Relaxed structures: In2AlP3

One point defect at a time was put into In2AlP3: P vacancy (next to 6 In); In vacancy. The perfect cell has 24 atoms. Its lattice was held, and the atoms relaxed.

A neutral P vacancy (next to 6 In) in In2AlP3 (P-3m1), 24-atom cell, relaxed in PBE (VASP):
{"group": "P-3m1", "cell": {"a": 7.62, "c": 9.333}, "sites": [["Al", "1a", 0, 0, 0], ["Al", "3e", 0, 0.5, 0], ["In", "2d", "1/3", "2/3", 0.674], ["In", "6i", 0.1721, 0.3443, 0.3181], ["P", "2d", "1/3", "2/3", 0.1327], ["P", "3f", 0, 0.5, 0.5], ["P", "6i", 0.1645, 0.329, 0.8519]]}

A neutral In vacancy in In2AlP3 (P-3m1), 24-atom cell, relaxed in PBE (VASP):
{"group": "P3m1", "cell": {"a": 7.62, "c": 9.333}, "sites": [["Al", "1a", 0, 0, 0.9982], ["Al", "3d", 0.0029, 0.5014, 0.9919], ["In", "1c", "2/3", "1/3", 0.3348], ["In", "3d", 0.1685, 0.3369, 0.3276], ["In", "3d", 0.3313, 0.1657, 0.6745], ["P", "1a", 0, 0, 0.4968], ["P", "1b", "1/3", "2/3", 0.1428], ["P", "1c", "2/3", "1/3", 0.8569], ["P", "3d", 0.1611, 0.3222, 0.8638], ["P", "3d", 0.3379, 0.1689, 0.143], ["P", "3d", 0.5015, 0.003, 0.4979]]}
